Relaxed structures: Cu2GeSe3

In Cu2GeSe3, one Ge atom in 5 was replaced by In, Sb or Bi. All runs used one cell of 30 atoms, in which the atoms and the lattice relaxed.

Cu2GeSe3 (Cm), relaxed in PBE:
{"group": "Cm", "cell": {"a": 6.898, "b": 11.868, "c": 4.046, "beta": 125.89}, "sites": [["Cu", "4b", 0.2624, 0.1675, 0.2624], ["Ge", "2a", 0.2339, 0.5, 0.234], ["Se", "2a", 0.0093, 0, 0.0093], ["Se", "4b", 0.497, 0.1708, 0.9969]]}

In substituting for Ge in Cu2GeSe3 (Cm), 1 in 5, relaxed in PBE:
30
Lattice="-6.0157 5.9855 -2.8242 6.0157 5.9855 2.8242 8.0229 0 -5.6528" pbc="T T T"
Se 2.146 5.985 -8.351
Se 4.043 3.932 -5.627
Se 8.023 3.955 -5.649
Se 4.043 8.039 -5.627
Se 8.023 8.016 -5.649
Ge 0.016 5.985 -4.355
Ge 4.004 5.985 -4.326
Ge 8.01 5.985 -4.3
Cu 8.073 2.038 -4.174
Cu 8.073 9.933 -4.174
Cu 3.989 2.027 -4.137
Cu 3.989 9.944 -4.137
Se 6.043 2.024 -2.876
Se 6.043 9.947 -2.876
Se 1.959 2.036 -2.839
Se -1.983 5.985 -2.794
Se 5.99 5.985 -2.753
Se 1.959 9.935 -2.839
Se 1.995 5.985 -2.749
Se 9.908 5.985 -2.691
Cu 6.001 3.947 -1.401
Cu 1.983 3.956 -1.371
Cu 1.983 8.015 -1.371
Cu 6.001 8.024 -1.401
Cu -1.997 4.007 -1.344
Cu -1.997 7.964 -1.344
Se 4.001 3.81 -0.079
Se 4.001 8.161 -0.079
In 4.014 5.985 1.304
Ge 8.025 5.985 1.319

Sb substituting for Ge in Cu2GeSe3 (Cm), 1 in 5, relaxed in PBE:
30
Lattice="-6.1699 5.9444 -2.7881 6.1699 5.9444 2.7881 8.2313 0 -5.5865" pbc="T T T"
Se 4.163 3.895 -5.597
Se 4.163 7.994 -5.597
Ge 0.048 5.944 -4.326
Ge 4.092 5.944 -4.298
Ge 8.07 5.944 -4.274
Cu 4.073 2.018 -4.088
Cu 8.29 2.027 -4.116
Cu 4.073 9.871 -4.088
Cu 8.29 9.862 -4.116
Se 6.193 2.013 -2.887
Se 6.193 9.875 -2.887
Se 2.029 2.058 -2.789
Se -1.964 5.944 -2.789
Se 2.051 5.944 -2.76
Se 2.029 9.831 -2.789
Se 6.078 5.944 -2.739
Se 9.875 5.944 -2.652
Se -5.753 5.944 -2.643
Cu -2.052 3.941 -1.362
Cu 6.183 3.924 -1.363
Cu -2.052 7.948 -1.362
Cu 6.183 7.964 -1.363
Cu 2.028 3.98 -1.311
Cu 2.028 7.909 -1.311
Se 4.111 3.893 -0.088
Se 4.111 7.996 -0.088
Se -0.029 3.925 -0.029
Se -0.029 7.964 -0.029
Ge 8.357 5.944 1.281
Sb 4.118 5.944 1.569

Bi substituting for Ge in Cu2GeSe3 (Cm), 1 in 5, relaxed in PBE:
30
Lattice="-6.1303 5.9671 -2.8119 6.1303 5.9671 2.8119 8.1795 0 -5.6363" pbc="T T T"
Se 2.526 5.967 -8.227
Se 4.15 3.903 -5.626
Se 4.15 8.032 -5.626
Ge 0.051 5.967 -4.369
Ge 4.068 5.967 -4.339
Ge 8.036 5.967 -4.308
Cu 8.254 2.061 -4.152
Cu 8.254 9.873 -4.152
Cu 4.04 2.045 -4.1
Cu 4.04 9.889 -4.1
Se 6.165 2.012 -2.918
Se 6.165 9.922 -2.918
Se 1.988 2.059 -2.815
Se -1.953 5.967 -2.827
Se 2.037 5.967 -2.78
Se 6.042 5.967 -2.769
Se 1.988 9.875 -2.815
Se 9.767 5.967 -2.605
Cu 6.133 3.933 -1.409
Cu -2.035 3.966 -1.38
Cu -2.035 7.968 -1.38
Cu 6.133 8.001 -1.409
Cu 2.006 3.983 -1.348
Cu 2.006 7.951 -1.348
Se 4.08 3.84 -0.131
Se 4.08 8.094 -0.131
Se -0.023 3.945 -0.026
Se -0.023 7.989 -0.026
Ge 8.282 5.967 1.289
Bi 4.095 5.967 1.582
